Relaxed structures: Y2Fe5Ni5

Biaxial strain was applied to Y2Fe5Ni5 in the (001) plane. Positive strain is tensile. Indices refer to the conventional cell of the ordered crystal (Amm2). On the hexagonal axes of the simpler crystal in which Fe and Ni aren't told apart, (001) is of the type {10-10}. The atoms and the rest of the lattice relaxed, so that the only stress is the imposed one.

Y2Fe5Ni5 (Amm2), +1% biaxial strain in the (001) plane, spin-polarized, relaxed in PBE (VASP):
{"group": "Amm2", "cell": {"a": 8.11, "b": 4.902, "c": 8.654}, "sites": [["Fe", "2a", 0, 0, 0.3309], ["Fe", "8f", 0.25, 0.2488, 0.2479], ["Ni", "2a", 0, 0, 0.6748], ["Ni", "2b", 0.5, 0, 0.3264], ["Ni", "2b", 0.5, 0, 0.6753], ["Ni", "4c", 0.2489, 0, 0.4995], ["Y", "2a", 0, 0, 0.0027], ["Y", "2b", 0.5, 0, 0.9994]]}

Y2Fe5Ni5 (Amm2), +2% biaxial strain in the (001) plane, spin-polarized, relaxed in PBE (VASP):
{"group": "Amm2", "cell": {"a": 8.191, "b": 4.95, "c": 8.576}, "sites": [["Fe", "2a", 0, 0, 0.3323], ["Fe", "8f", 0.2499, 0.2488, 0.2479], ["Ni", "2a", 0, 0, 0.6732], ["Ni", "2b", 0.5, 0, 0.3271], ["Ni", "2b", 0.5, 0, 0.6745], ["Ni", "4c", 0.249, 0, 0.4996], ["Y", "2a", 0, 0, 0.0026], ["Y", "2b", 0.5, 0, 0.9994]]}

Y2Fe5Ni5 (Amm2), +3% biaxial strain in the (001) plane, spin-polarized, relaxed in PBE (VASP):
{"group": "Amm2", "cell": {"a": 8.271, "b": 4.999, "c": 8.501}, "sites": [["Fe", "2a", 0, 0, 0.3337], ["Fe", "8f", 0.2499, 0.2488, 0.248], ["Ni", "2a", 0, 0, 0.6716], ["Ni", "2b", 0.5, 0, 0.328], ["Ni", "2b", 0.5, 0, 0.6735], ["Ni", "4c", 0.249, 0, 0.4996], ["Y", "2a", 0, 0, 0.0024], ["Y", "2b", 0.5, 0, 0.9995]]}

Y2Fe5Ni5 (Amm2), +3% biaxial strain in the (001) plane, other dimensions held, spin-polarized, relaxed in PBE (VASP):
{"group": "Amm2", "cell": {"a": 8.271, "b": 4.999, "c": 8.734}, "sites": [["Fe", "2a", 0, 0, 0.3313], ["Fe", "8f", 0.25, 0.2487, 0.2477], ["Ni", "2a", 0, 0, 0.6757], ["Ni", "2b", 0.5, 0, 0.3254], ["Ni", "2b", 0.5, 0, 0.676], ["Ni", "4c", 0.2483, 0, 0.4993], ["Y", "2a", 0, 0, 0.0032], ["Y", "2b", 0.5, 0, 0.9992]]}
